Relaxed structures: Ba2S3

A uniaxial stress strained Ba2S3 along [001]. Positive strain is tensile. The atoms and the rest of the lattice relaxed, so that the only stress is the imposed one.

Ba2S3 (I41md), relaxed in PBEsol (VASP):
{"group": "I4_1md", "cell": {"a": 5.884, "c": 15.914}, "sites": [["Ba", "4a", 0, 0, 0.297], ["Ba", "4a", 0, 0, 0.6972], ["S", "4a", 0, 0, 0.4992], ["S", "8b", 0, 0.1782, 0.1097]]}

Ba2S3 (I41md), relaxed in WC (Quantum ESPRESSO):
{"group": "I4_1md", "cell": {"a": 5.904, "c": 15.963}, "sites": [["Ba", "4a", 0, 0, 0.297], ["Ba", "4a", 0, 0, 0.6973], ["S", "4a", 0, 0, 0.4992], ["S", "8b", 0, 0.1786, 0.1097]]}

Ba2S3 (I41md), relaxed in vdW-DF-cx (SIESTA):
{"group": "I4_1md", "cell": {"a": 5.895, "c": 16.171}, "sites": [["Ba", "4a", 0, 0, 0.2969], ["Ba", "4a", 0, 0, 0.6956], ["S", "4a", 0, 0, 0.4985], ["S", "8b", 0, 0.1834, 0.1109]]}

Ba2S3 (I41md), +1.5% uniaxial strain along [001], relaxed in PBEsol (VASP):
{"group": "I4_1md", "cell": {"a": 5.849, "c": 16.152}, "sites": [["Ba", "4a", 0, 0, 0.2968], ["Ba", "4a", 0, 0, 0.6962], ["S", "4a", 0, 0, 0.4986], ["S", "8b", 0, 0.1796, 0.1106]]}

Ba2S3 (I41md), +1.5% uniaxial strain along [001], relaxed in vdW-DF-cx (SIESTA):
{"group": "I4_1md", "cell": {"a": 5.862, "c": 16.413}, "sites": [["Ba", "4a", 0, 0, 0.2967], ["Ba", "4a", 0, 0, 0.6948], ["S", "4a", 0, 0, 0.498], ["S", "8b", 0, 0.1847, 0.1117]]}

Ba2S3 (I41md), +3% uniaxial strain along [001], relaxed in PBEsol (VASP):
{"group": "I4_1md", "cell": {"a": 5.815, "c": 16.391}, "sites": [["Ba", "4a", 0, 0, 0.2967], ["Ba", "4a", 0, 0, 0.6953], ["S", "4a", 0, 0, 0.4981], ["S", "8b", 0, 0.1808, 0.1114]]}

Ba2S3 (I41md), +3% uniaxial strain along [001], relaxed in vdW-DF-cx (SIESTA):
{"group": "I4_1md", "cell": {"a": 5.832, "c": 16.655}, "sites": [["Ba", "4a", 0, 0, 0.2965], ["Ba", "4a", 0, 0, 0.694], ["S", "4a", 0, 0, 0.4976], ["S", "8b", 0, 0.1859, 0.1124]]}

Ba2S3 (I41md), +4.5% uniaxial strain along [001], relaxed in PBEsol (VASP):
{"group": "I4_1md", "cell": {"a": 5.783, "c": 16.629}, "sites": [["Ba", "4a", 0, 0, 0.2966], ["Ba", "4a", 0, 0, 0.6944], ["S", "4a", 0, 0, 0.4975], ["S", "8b", 0, 0.182, 0.1121]]}

Ba2S3 (I41md), +4.5% uniaxial strain along [001], relaxed in WC (Quantum ESPRESSO):
{"group": "I4_1md", "cell": {"a": 5.803, "c": 16.682}, "sites": [["Ba", "4a", 0, 0, 0.2965], ["Ba", "4a", 0, 0, 0.6946], ["S", "4a", 0, 0, 0.4976], ["S", "8b", 0, 0.1824, 0.1121]]}

Ba2S3 (I41md), +4.5% uniaxial strain along [001], relaxed in vdW-DF-cx (SIESTA):
{"group": "I4_1md", "cell": {"a": 5.803, "c": 16.898}, "sites": [["Ba", "4a", 0, 0, 0.2964], ["Ba", "4a", 0, 0, 0.6932], ["S", "4a", 0, 0, 0.4972], ["S", "8b", 0, 0.187, 0.113]]}

Ba2S3 (I41md), +4.5% uniaxial strain along [001], other dimensions held, relaxed in PBEsol (VASP):
{"group": "I4_1md", "cell": {"a": 5.885, "c": 16.629}, "sites": [["Ba", "4a", 0, 0, 0.2957], ["Ba", "4a", 0, 0, 0.6969], ["S", "4a", 0, 0, 0.4986], ["S", "8b", 0, 0.1788, 0.1108]]}

Ba2S3 (I41md), +4.5% uniaxial strain along [001], other dimensions held, relaxed in vdW-DF-cx (SIESTA):
{"group": "I4_1md", "cell": {"a": 5.894, "c": 16.898}, "sites": [["Ba", "4a", 0, 0, 0.2957], ["Ba", "4a", 0, 0, 0.6951], ["S", "4a", 0, 0, 0.498], ["S", "8b", 0, 0.1841, 0.112]]}
